Relaxed structures: ScCuGa2

In ScCuGa2, every Cu atom was replaced by Li, Zn or Ag. Each began in the structure of ScCuGa2, and the atoms and the lattice relaxed within its symmetry.

ScCuGa2 (R-3m), relaxed in PBEsol (our DFT code):
{"group": "R-3m", "cell": {"a": 4.042, "c": 13.933}, "sites": [["Cu", "3b", 0, 0, 0.5], ["Ga", "6c", 0, 0, 0.2202], ["Sc", "3a", 0, 0, 0]]}

ScCuGa2 (R-3m), relaxed in MS-PBEl (VASP):
{"group": "R-3m", "cell": {"a": 4.063, "c": 14.243}, "sites": [["Cu", "3b", 0, 0, 0.5], ["Ga", "6c", 0, 0, 0.2188], ["Sc", "3a", 0, 0, 0]]}

ScLiGa2 (R-3m), relaxed in PBEsol (our DFT code):
{"group": "R-3m", "cell": {"a": 4.204, "c": 13.399}, "sites": [["Ga", "6c", 0, 0, 0.2179], ["Li", "3b", 0, 0, 0.5], ["Sc", "3a", 0, 0, 0]]}

ScLiGa2 (R-3m), relaxed in MS-PBEl (VASP):
{"group": "R-3m", "cell": {"a": 4.233, "c": 13.739}, "sites": [["Ga", "6c", 0, 0, 0.2164], ["Li", "3b", 0, 0, 0.5], ["Sc", "3a", 0, 0, 0]]}

ScZnGa2 (R-3m), relaxed in PBEsol (our DFT code):
{"group": "R-3m", "cell": {"a": 4.099, "c": 14.243}, "sites": [["Ga", "6c", 0, 0, 0.2269], ["Sc", "3a", 0, 0, 0], ["Zn", "3b", 0, 0, 0.5]]}

ScZnGa2 (R-3m), relaxed in MS-PBEl (VASP):
{"group": "R-3m", "cell": {"a": 4.146, "c": 14.416}, "sites": [["Ga", "6c", 0, 0, 0.2264], ["Sc", "3a", 0, 0, 0], ["Zn", "3b", 0, 0, 0.5]]}

ScAgGa2 (Fm-3m), relaxed in PBEsol (our DFT code):
{"group": "Fm-3m", "cell": {"a": 6.493}, "sites": [["Ag", "4b", 0, 0, 0.5], ["Ga", "8c", 0.25, 0.25, 0.25], ["Sc", "4a", 0, 0, 0]]}

ScAgGa2 (started in Fm-3m), relaxed in MS-PBEl (VASP):
{"group": "R-3m", "cell": {"a": 4.651, "c": 11.387}, "sites": [["Ag", "3b", 0, 0, 0.5], ["Ga", "6c", 0, 0, 0.2501], ["Sc", "3a", 0, 0, 0]]}

ScLiGa2 (R-3m), held on the lattice of ScCuGa2, relaxed in r2SCAN (our DFT code):
{"group": "R-3m", "cell": {"a": 4.05, "c": 14.223}, "sites": [["Ga", "6c", 0, 0, 0.2127], ["Li", "3b", 0, 0, 0.5], ["Sc", "3a", 0, 0, 0]]}

ScLiGa2 (R-3m), held on the lattice of ScCuGa2, relaxed in PBEsol (our DFT code):
{"group": "R-3m", "cell": {"a": 4.042, "c": 13.933}, "sites": [["Ga", "6c", 0, 0, 0.2148], ["Li", "3b", 0, 0, 0.5], ["Sc", "3a", 0, 0, 0]]}

ScLiGa2 (R-3m), held on the lattice of ScCuGa2, relaxed in MS-PBEl (VASP):
{"group": "R-3m", "cell": {"a": 4.062, "c": 14.241}, "sites": [["Ga", "6c", 0, 0, 0.2142], ["Li", "3b", 0, 0, 0.5], ["Sc", "3a", 0, 0, 0]]}
